Relaxed structures: Zr5ZnSb3

In Zr5ZnSb3, one Zn atom in 4 was replaced by Li or Cd. All runs used one cell of 36 atoms, in which the atoms and the lattice relaxed.

Zr5ZnSb3 (P63/mcm), relaxed in r2SCAN (VASP):
{"group": "P6_3/mcm", "cell": {"a": 8.638, "c": 5.85}, "sites": [["Sb", "6g", 0, 0.3857, 0.75], ["Zn", "2b", 0, 0, 0], ["Zr", "4d", "1/3", "2/3", 0], ["Zr", "6g", 0, 0.2674, 0.25]]}

Zr5ZnSb3 (P63/mcm), relaxed in PBEsol (VASP):
{"group": "P6_3/mcm", "cell": {"a": 8.552, "c": 5.795}, "sites": [["Sb", "6g", 0, 0.3853, 0.75], ["Zn", "2b", 0, 0, 0], ["Zr", "4d", "1/3", "2/3", 0], ["Zr", "6g", 0, 0.2685, 0.25]]}

Li substituting for Zn in Zr5ZnSb3 (P63/mcm), 1 in 4, relaxed in r2SCAN (VASP):
{"group": "P-31m", "cell": {"a": 8.637, "c": 11.701}, "sites": [["Li", "1a", 0, 0, 0], ["Sb", "6k", 0, 0.3803, 0.8766], ["Sb", "6k", 0, 0.3867, 0.3749], ["Zn", "1b", 0, 0, 0.5], ["Zn", "2e", 0, 0, 0.2474], ["Zr", "2c", "1/3", "2/3", 0], ["Zr", "2d", "1/3", "2/3", 0.5], ["Zr", "4h", "1/3", "2/3", 0.2491], ["Zr", "6k", 0, 0.2663, 0.6243], ["Zr", "6k", 0, 0.2727, 0.1276]]}

Li substituting for Zn in Zr5ZnSb3 (P63/mcm), 1 in 4, relaxed in PBEsol (VASP):
{"group": "P-31m", "cell": {"a": 8.551, "c": 11.586}, "sites": [["Li", "1a", 0, 0, 0], ["Sb", "6k", 0, 0.3804, 0.8764], ["Sb", "6k", 0, 0.3861, 0.375], ["Zn", "1b", 0, 0, 0.5], ["Zn", "2e", 0, 0, 0.2474], ["Zr", "2c", "1/3", "2/3", 0], ["Zr", "2d", "1/3", "2/3", 0.5], ["Zr", "4h", "1/3", "2/3", 0.2492], ["Zr", "6k", 0, 0.2677, 0.6245], ["Zr", "6k", 0, 0.2733, 0.1273]]}

Cd substituting for Zn in Zr5ZnSb3 (P63/mcm), 1 in 4, relaxed in r2SCAN (VASP):
{"group": "P-31m", "cell": {"a": 8.661, "c": 11.744}, "sites": [["Cd", "1a", 0, 0, 0], ["Sb", "6k", 0, 0.3816, 0.8758], ["Sb", "6k", 0, 0.3871, 0.3762], ["Zn", "1b", 0, 0, 0.5], ["Zn", "2e", 0, 0, 0.2506], ["Zr", "2c", "1/3", "2/3", 0], ["Zr", "2d", "1/3", "2/3", 0.5], ["Zr", "4h", "1/3", "2/3", 0.2499], ["Zr", "6k", 0, 0.2665, 0.6254], ["Zr", "6k", 0, 0.276, 0.1312]]}

Cd substituting for Zn in Zr5ZnSb3 (P63/mcm), 1 in 4, relaxed in PBEsol (VASP):
{"group": "P-31m", "cell": {"a": 8.575, "c": 11.63}, "sites": [["Cd", "1a", 0, 0, 0], ["Sb", "6k", 0, 0.3815, 0.8759], ["Sb", "6k", 0, 0.3866, 0.3764], ["Zn", "1b", 0, 0, 0.5], ["Zn", "2e", 0, 0, 0.2503], ["Zr", "2c", "1/3", "2/3", 0], ["Zr", "2d", "1/3", "2/3", 0.5], ["Zr", "4h", "1/3", "2/3", 0.25], ["Zr", "6k", 0, 0.2676, 0.6256], ["Zr", "6k", 0, 0.2768, 0.1308]]}
